LaCo2NiIn6 (Pmmn)

The starting structure is that of LaNi3In6 (Pmmn), with the Ni on one of its sites replaced by Co.

VASP relaxed the atoms and the lattice in PBE, with PBE PAW potentials (Co, Ni_pv, In_d, La), a 520 eV cutoff, Gaussian smearing of 0.1 eV and 6×4×2 k-points along the computed cell's own vectors. The spins are collinear and spin–orbit coupling is left out, so no moment has an orbital part. An atom's moment is the part within a sphere round it, so the atoms' moments needn't add up to the cell's. In a test, such moments on V to Ni lay typically 0.2 to 0.4 μB from measured ordered moments. In a test, a search of spin orders like the one below ended with antiparallel spins for three in four known antiferromagnets, and with parallel ones for seven in eight ferromagnets.

Computing times, on virtual CPUs of a shared Intel Xeon server
Method | k-points | Work | Runs | Total CPU time
PBE (VASP) | 6×4×2 | 1 cell of 20 atoms, relaxed | 5 | 16 h
A total includes any relaxation, mostly from another method's geometry, and further runs for band edges, spin states, other properties or references, whose cells and meshes can differ.

The PBE formation energy is against the pure elements, each relaxed by the same method, and has no fitted corrections. In a test on known compounds, such values lay typically 0.05 eV per atom from measured enthalpies, and over 0.18 in one case of ten. It doesn't show whether the crystal is stable against other compounds.

Net spin moment of the 20-atom cell: PBE gives 4.18 μB
Formation energy: PBE gives −0.203 eV/atom
Volume: PBE gives 20.65 Å³ per atom

In PBE the state given has parallel spins, and no gap or one of under 0.1 eV. Its spins started with sizes of 2.5 μB on Co and 1.5 μB on Ni. The crystal was first relaxed from a start with parallel spins, and two other patterns of signs were then tried at that geometry. The first state is the one given. The nearest other had antiparallel spins that cancel, and lay 34 meV per atom of Co above it. An order that wasn't tried may lie lower. The relaxation kept the symmetry of the atoms and their starting spins. Any distortions of under 0.02 Å were then averaged out.

The crystal is orthorhombic (Pmmn). Its 20-atom cell in extended XYZ format, in Å:
20
Lattice="4.4522 0 0 0 7.5436 0 0 0 12.2976" pbc="T T T"
Co 0 2.573 0.777
Co 0 4.97 0.777
Co 2.226 1.198 11.521
Co 2.226 6.345 11.521
Ni 2.226 0 6.589
Ni 0 3.772 5.709
In 0 5.381 10.332
In 0 6.031 7.164
In 0 3.772 3.116
In 2.226 1.609 1.966
In 0 0 0.251
In 0 2.163 10.332
In 2.226 3.772 12.047
In 2.226 5.935 1.966
In 2.226 2.26 5.134
In 0 1.512 7.164
In 2.226 5.284 5.134
In 2.226 0 9.182
La 2.226 3.772 8.361
La 0 0 3.937

Spin moments in μB, in the same order of atoms:
PBE: 1.08 1.08 1.08 1.08 0.04 0.04 −0.02 0.00 −0.01 −0.02 −0.03 −0.02 −0.03 −0.02 0.00 0.00 0.00 −0.01 0.00 0.00